Relaxed structures: Y3Sb2Se

Films of Y3Sb2Se with (11-20) faces were cut to different thicknesses. Each has the bulk's composition, and bare surfaces. Indices refer to the conventional cell of the ordered crystal (P-3m1). On the cubic axes of the simpler crystal in which Se and Sb aren't told apart, (11-20) is of the type {110}. The in-plane lattice was held at the bulk's, and all atoms relaxed.

Y3Sb2Se (P-3m1), relaxed in PBEsol:
{"group": "P-3m1", "cell": {"a": 4.233, "c": 10.342}, "sites": [["Sb", "2d", "1/3", "2/3", 0.8263], ["Se", "1b", 0, 0, 0.5], ["Y", "1a", 0, 0, 0], ["Y", "2d", "1/3", "2/3", 0.3445]]}

The (11-20) surface of Y3Sb2Se (P-3m1), 4.2 Å film, relaxed in r2SCAN:
12
Lattice="10.4832 0 0 0 7.4376 0 0 0 15.1167" pbc="T T F"
Sb 1.816 1.235 6.159
Sb 8.667 6.203 6.159
Se 5.242 3.719 6.534
Y 6.976 1.292 6.885
Y 0 3.719 6.938
Y 3.508 6.145 6.885
Y 0 0 8.179
Y 3.508 2.427 8.232
Y 6.976 5.011 8.232
Se 5.242 0 8.583
Sb 8.667 2.484 8.958
Sb 1.816 4.954 8.958

The (11-20) surface of Y3Sb2Se (P-3m1), 4.2 Å film, relaxed in PBEsol:
12
Lattice="10.3418 0 0 0 7.3322 0 0 0 15.1167" pbc="T T F"
Sb 1.79 1.211 6.159
Sb 8.552 6.121 6.159
Se 5.171 3.666 6.533
Y 6.876 1.289 6.881
Y 0 3.666 6.932
Y 3.466 6.043 6.881
Y 0 0 8.185
Y 3.466 2.377 8.236
Y 6.876 4.955 8.236
Se 5.171 0 8.584
Sb 8.552 2.455 8.957
Sb 1.79 4.877 8.957

The (11-20) surface of Y3Sb2Se (P-3m1), 6.4 Å film, relaxed in r2SCAN:
18
Lattice="10.4832 0 0 0 7.4376 0 0 0 17.2334" pbc="T T F"
Sb 1.846 1.208 6.25
Sb 8.637 6.23 6.25
Y 0 3.719 6.594
Se 5.242 3.719 6.614
Y 6.833 1.218 6.681
Y 3.65 6.22 6.681
Y 0 0 8.617
Se 5.242 0 8.617
Y 3.505 2.442 8.617
Sb 8.69 2.473 8.617
Sb 1.794 4.965 8.617
Y 6.978 4.996 8.617
Y 6.833 1.218 10.553
Y 0 3.719 10.639
Se 5.242 3.719 10.619
Y 3.65 6.22 10.553
Sb 1.846 1.208 10.984
Sb 8.637 6.23 10.984

The (11-20) surface of Y3Sb2Se (P-3m1), 6.4 Å film, relaxed in PBEsol:
18
Lattice="10.3418 0 0 0 7.3322 0 0 0 17.2334" pbc="T T F"
Sb 1.811 1.171 6.259
Sb 8.531 6.161 6.259
Y 0 3.666 6.601
Se 5.171 3.666 6.604
Y 6.724 1.228 6.703
Y 3.618 6.104 6.703
Y 0 0 8.617
Se 5.171 0 8.617
Y 3.485 2.396 8.617
Sb 8.575 2.453 8.617
Sb 1.767 4.88 8.617
Y 6.857 4.936 8.617
Y 6.724 1.228 10.53
Y 3.618 6.104 10.53
Y 0 3.666 10.633
Se 5.171 3.666 10.629
Sb 1.811 1.171 10.974
Sb 8.531 6.161 10.974

The (11-20) surface of Y3Sb2Se (P-3m1), 8.5 Å film, relaxed in r2SCAN:
24
Lattice="10.4832 0 0 0 7.4376 0 0 0 19.3501" pbc="T T F"
Sb 1.893 1.215 6.187
Sb 8.59 6.223 6.187
Se 5.242 3.719 6.542
Y 0 3.719 6.62
Y 6.853 1.234 6.805
Y 3.63 6.204 6.805
Y 0 0 8.356
Y 3.557 2.442 8.491
Y 6.926 4.995 8.491
Se 5.242 0 8.746
Sb 8.73 2.516 8.665
Sb 1.754 4.921 8.665
Se 5.242 3.719 10.604
Sb 1.754 1.203 10.685
Sb 8.73 6.235 10.685
Y 6.926 1.276 10.859
Y 3.557 6.161 10.859
Y 0 3.719 10.994
Y 3.63 2.485 12.545
Y 6.853 4.952 12.545
Y 0 0 12.73
Se 5.242 0 12.808
Sb 8.59 2.504 13.163
Sb 1.893 4.934 13.163

The (11-20) surface of Y3Sb2Se (P-3m1), 8.5 Å film, relaxed in PBEsol:
24
Lattice="10.3418 0 0 0 7.3322 0 0 0 19.3501" pbc="T T F"
Sb 1.873 1.195 6.221
Sb 8.468 6.137 6.221
Y 0 3.666 6.646
Se 5.171 3.666 6.553
Y 6.749 1.233 6.844
Y 3.593 6.099 6.844
Y 0 0 8.371
Y 3.53 2.404 8.519
Y 6.812 4.928 8.519
Sb 8.62 2.489 8.693
Sb 1.722 4.843 8.693
Se 5.171 0 8.767
Se 5.171 3.666 10.583
Sb 1.722 1.177 10.657
Sb 8.62 6.155 10.657
Y 6.812 1.262 10.831
Y 3.53 6.071 10.831
Y 0 3.666 10.979
Y 3.593 2.433 12.506
Y 6.749 4.899 12.506
Y 0 0 12.705
Se 5.171 0 12.797
Sb 8.468 2.471 13.129
Sb 1.873 4.861 13.129
